InGa4Al3N8 (R3m)

InGa4Al3N8 was derived from InGa4Al3Sb8 (R3m; itself made from GaSb by substitution) by replacing Sb by N.

Structure relaxed by r2SCAN in a DFT program. Relaxed separately: the hybrid HSE06.

Computing times, on virtual CPUs of a shared AMD EPYC server
Method | k-points | One run
r2SCAN | 8×8×8 | 3.2 min on 1 CPU
r2SCAN+rVV10 | 8×8×8 | 2.7 min on 1 CPU
r2SCANh+SOC | 5×5×5 | 7.6 min on 16 CPUs
HSE06 | 5×5×5 | 72 s on 4 CPUs
One run is the wall time to compute the 16-atom cell from scratch, at fixed geometry with those k-points, plus any analysis of its bands, orbitals and charges, which differs between methods. Semilocal runs correct the energies, forces and stresses of HSE06 for a coarse k-mesh, and a single run's time leaves them out.

For the thermal conductivity, force constants were fitted to randomly displaced supercells, with k-meshes of their own, for the phonons' Boltzmann equation with three-phonon, four-phonon and isotope scattering. The crystal is perfect, ordered and at its 0 K volume, and conduction and scattering by electrons are left out. With r2SCAN or PBEsol, half of about 90 measured crystals came within a fifth and nine in ten within a factor of 2, not counting the softest and most anharmonic, for which no value is given. A random alloy can conduct several times less than an ordered one, and tens of times less if its masses differ widely. A learned potential lacks long-range dipole forces, and is typically 10 to 25% from DFT. The HSE06 k-mesh is coarse, which can put its gap about 0.05 eV off.

Method | Band gap (eV) | Formation energy (eV/atom) | Volume per atom (Å³) | Mean lattice thermal conductivity at 300 K (W/(m K))
r2SCAN | 1.49 | −0.888 | 11.51 | 77.6
HSE06 | 2.31 | −0.770 | 11.48 | n/a

In r2SCAN the gap is direct; the valence edge is mainly N p.

At 0 K, r2SCAN finds no imaginary vibration at the zone centre.

The crystal is trigonal (R3m). Its primitive cell in extended XYZ format, in Å:
16
Lattice="3.1858 0 0 -1.5929 -2.759 0 0 1.8393 -20.9469" pbc="T T T"
Al 0 0 -0.245
Al 1.593 -0.92 -5.241
Al 0 -1.839 -2.746
Ga 0 0 -15.569
Ga 1.593 -0.92 -12.975
Ga 0 -1.839 -10.379
Ga 0 0 -7.786
In 1.593 0.92 -18.429
N 1.593 0.92 -20.613
N 0 0 -17.486
N 1.593 -0.92 -14.92
N 1.593 0.92 -12.323
N 0 0 -9.728
N 1.593 -0.92 -7.122
N 0 -1.839 -4.637
N 0 0 -2.138